Relaxed structures: Mn3As2

Films of Mn3As2 with (010) faces were cut to different thicknesses. Each has the bulk's composition, and bare surfaces. The in-plane lattice was held at the bulk's, and all atoms relaxed.

Mn3As2 (C2/m), spin-polarized, relaxed in PBEsol:
{"group": "C2/m", "cell": {"a": 12.342, "b": 3.473, "c": 8.215, "beta": 130.93}, "sites": [["As", "4i", 0.0676, 0, 0.7754], ["As", "4i", 0.2477, 0, 0.3264], ["Mn", "2a", 0, 0, 0], ["Mn", "2d", 0, 0.5, 0.5], ["Mn", "4i", 0.093, 0.5, 0.2868], ["Mn", "4i", 0.1839, 0.5, 0.0642]]}

The (010) surface of Mn3As2 (C2/m), 3.5 Å film, spin-polarized, relaxed in PBEsol:
20
Lattice="9.3249 0 0 -0.1139 8.2138 0 0 0 14.7364" pbc="T T F"
As 7.332 3.277 5.905
Mn 4.606 4.107 5.916
As 1.879 4.936 5.905
As 3.816 1.719 6.131
As 5.395 6.495 6.131
Mn -0.057 4.107 7.155
Mn 1.95 0.781 7.27
Mn 8.254 1.657 7.314
Mn 0.957 6.556 7.314
Mn 7.261 7.433 7.27
Mn 5.676 2.45 7.422
Mn 3.535 5.764 7.422
Mn 2.655 3.326 7.466
Mn 6.556 4.888 7.466
Mn 4.662 0 7.581
As 0.789 2.388 8.606
As 8.422 5.826 8.606
Mn 0 0 8.82
As 6.598 0.829 8.832
As 2.613 7.384 8.832

The (010) surface of Mn3As2 (C2/m), 6.9 Å film, spin-polarized, relaxed in PBEsol:
40
Lattice="9.3249 0 0 -0.1139 8.2138 0 0 0 18.2092" pbc="T T F"
As 3.967 1.849 6.322
As 6.908 3.575 6.292
As 2.303 4.639 6.292
As 5.244 6.365 6.322
Mn 4.606 4.107 6.528
Mn 8.333 1.647 6.702
Mn 0.878 6.567 6.702
Mn 1.723 1.088 6.852
Mn -0.057 4.107 6.859
Mn 7.488 7.126 6.852
Mn 4.662 0 7.857
Mn 5.558 2.518 8.068
Mn 3.653 5.696 8.068
Mn 2.891 3.159 8.156
Mn 6.32 5.055 8.156
Mn 0 0 8.418
As 6.965 0.652 8.392
As 2.247 7.562 8.392
As 0.565 2.439 8.481
As 8.646 5.775 8.481
As 4.041 1.668 9.728
As 5.17 6.546 9.728
As 6.966 3.455 9.817
Mn 4.606 4.107 9.792
As 2.245 4.759 9.817
Mn 1.715 0.948 10.053
Mn 8.372 1.589 10.141
Mn 0.839 6.625 10.141
Mn 7.496 7.266 10.053
Mn -0.057 4.107 10.352
Mn 4.662 0 11.35
Mn 2.882 3.019 11.357
Mn 6.329 5.195 11.357
Mn 5.598 2.46 11.507
Mn 3.613 5.754 11.507
Mn 0 0 11.681
As 7.022 0.532 11.917
As 0.638 2.258 11.887
As 8.573 5.956 11.887
As 2.189 7.682 11.917
